Relaxed structures: Mg5ZnO6

Biaxial strain was applied to Mg5ZnO6 in the (001) plane. Positive strain is tensile. The atoms and the rest of the lattice relaxed, so that the only stress is the imposed one.

Mg5ZnO6 (Cmmm), relaxed in LDA (CP2K):
{"group": "Cmmm", "cell": {"a": 4.204, "b": 12.622, "c": 4.204}, "sites": [["Mg", "2a", 0, 0, 0], ["Mg", "4i", 0, 0.3334, 0], ["Mg", "4j", 0, 0.1658, 0.5], ["O", "2b", 0, 0.5, 0], ["O", "2d", 0, 0, 0.5], ["O", "4i", 0, 0.1662, 0], ["O", "4j", 0, 0.3314, 0.5], ["Zn", "2c", 0, 0.5, 0.5]]}

Mg5ZnO6 (Cmmm), -1% biaxial strain in the (001) plane, relaxed in PBEsol (VASP):
{"group": "Cmmm", "cell": {"a": 4.179, "b": 12.539, "c": 4.252}, "sites": [["Mg", "2a", 0, 0, 0], ["Mg", "4i", 0, 0.3334, 0], ["Mg", "4j", 0, 0.1657, 0.5], ["O", "2b", 0, 0.5, 0], ["O", "2d", 0, 0, 0.5], ["O", "4i", 0, 0.166, 0], ["O", "4j", 0, 0.3311, 0.5], ["Zn", "2c", 0, 0.5, 0.5]]}

Mg5ZnO6 (Cmmm), -1% biaxial strain in the (001) plane, relaxed in LDA (CP2K):
{"group": "Cmmm", "cell": {"a": 4.162, "b": 12.496, "c": 4.233}, "sites": [["Mg", "2a", 0, 0, 0], ["Mg", "4i", 0, 0.3334, 0], ["Mg", "4j", 0, 0.1658, 0.5], ["O", "2b", 0, 0.5, 0], ["O", "2d", 0, 0, 0.5], ["O", "4i", 0, 0.1663, 0], ["O", "4j", 0, 0.3314, 0.5], ["Zn", "2c", 0, 0.5, 0.5]]}

Mg5ZnO6 (Cmmm), -0.5% biaxial strain in the (001) plane, relaxed in PBEsol (VASP):
{"group": "Cmmm", "cell": {"a": 4.2, "b": 12.602, "c": 4.236}, "sites": [["Mg", "2a", 0, 0, 0], ["Mg", "4i", 0, 0.3334, 0], ["Mg", "4j", 0, 0.1657, 0.5], ["O", "2b", 0, 0.5, 0], ["O", "2d", 0, 0, 0.5], ["O", "4i", 0, 0.166, 0], ["O", "4j", 0, 0.331, 0.5], ["Zn", "2c", 0, 0.5, 0.5]]}

Mg5ZnO6 (Cmmm), -0.5% biaxial strain in the (001) plane, relaxed in LDA (CP2K):
{"group": "Cmmm", "cell": {"a": 4.183, "b": 12.559, "c": 4.218}, "sites": [["Mg", "2a", 0, 0, 0], ["Mg", "4i", 0, 0.3334, 0], ["Mg", "4j", 0, 0.1658, 0.5], ["O", "2b", 0, 0.5, 0], ["O", "2d", 0, 0, 0.5], ["O", "4i", 0, 0.1662, 0], ["O", "4j", 0, 0.3314, 0.5], ["Zn", "2c", 0, 0.5, 0.5]]}

Mg5ZnO6 (Cmmm), +0.5% biaxial strain in the (001) plane, relaxed in PBEsol (VASP):
{"group": "Cmmm", "cell": {"a": 4.243, "b": 12.729, "c": 4.206}, "sites": [["Mg", "2a", 0, 0, 0], ["Mg", "4i", 0, 0.3334, 0], ["Mg", "4j", 0, 0.1657, 0.5], ["O", "2b", 0, 0.5, 0], ["O", "2d", 0, 0, 0.5], ["O", "4i", 0, 0.1659, 0], ["O", "4j", 0, 0.331, 0.5], ["Zn", "2c", 0, 0.5, 0.5]]}

Mg5ZnO6 (Cmmm), +0.5% biaxial strain in the (001) plane, relaxed in LDA (CP2K):
{"group": "Cmmm", "cell": {"a": 4.225, "b": 12.685, "c": 4.189}, "sites": [["Mg", "2a", 0, 0, 0], ["Mg", "4i", 0, 0.3334, 0], ["Mg", "4j", 0, 0.1658, 0.5], ["O", "2b", 0, 0.5, 0], ["O", "2d", 0, 0, 0.5], ["O", "4i", 0, 0.1662, 0], ["O", "4j", 0, 0.3314, 0.5], ["Zn", "2c", 0, 0.5, 0.5]]}

Mg5ZnO6 (Cmmm), +1% biaxial strain in the (001) plane, relaxed in PBEsol (VASP):
{"group": "Cmmm", "cell": {"a": 4.264, "b": 12.792, "c": 4.192}, "sites": [["Mg", "2a", 0, 0, 0], ["Mg", "4i", 0, 0.3334, 0], ["Mg", "4j", 0, 0.1657, 0.5], ["O", "2b", 0, 0.5, 0], ["O", "2d", 0, 0, 0.5], ["O", "4i", 0, 0.1658, 0], ["O", "4j", 0, 0.331, 0.5], ["Zn", "2c", 0, 0.5, 0.5]]}

Mg5ZnO6 (Cmmm), +1% biaxial strain in the (001) plane, relaxed in LDA (CP2K):
{"group": "Cmmm", "cell": {"a": 4.246, "b": 12.749, "c": 4.176}, "sites": [["Mg", "2a", 0, 0, 0], ["Mg", "4i", 0, 0.3334, 0], ["Mg", "4j", 0, 0.1658, 0.5], ["O", "2b", 0, 0.5, 0], ["O", "2d", 0, 0, 0.5], ["O", "4i", 0, 0.1661, 0], ["O", "4j", 0, 0.3314, 0.5], ["Zn", "2c", 0, 0.5, 0.5]]}

Mg5ZnO6 (Cmmm), +1% biaxial strain in the (001) plane, other dimensions held, relaxed in PBEsol (VASP):
{"group": "Cmmm", "cell": {"a": 4.264, "b": 12.792, "c": 4.221}, "sites": [["Mg", "2a", 0, 0, 0], ["Mg", "4i", 0, 0.3334, 0], ["Mg", "4j", 0, 0.1657, 0.5], ["O", "2b", 0, 0.5, 0], ["O", "2d", 0, 0, 0.5], ["O", "4i", 0, 0.1659, 0], ["O", "4j", 0, 0.331, 0.5], ["Zn", "2c", 0, 0.5, 0.5]]}

Mg5ZnO6 (Cmmm), +1% biaxial strain in the (001) plane, other dimensions held, relaxed in LDA (CP2K):
{"group": "Cmmm", "cell": {"a": 4.246, "b": 12.749, "c": 4.204}, "sites": [["Mg", "2a", 0, 0, 0], ["Mg", "4i", 0, 0.3334, 0], ["Mg", "4j", 0, 0.1658, 0.5], ["O", "2b", 0, 0.5, 0], ["O", "2d", 0, 0, 0.5], ["O", "4i", 0, 0.1662, 0], ["O", "4j", 0, 0.3315, 0.5], ["Zn", "2c", 0, 0.5, 0.5]]}
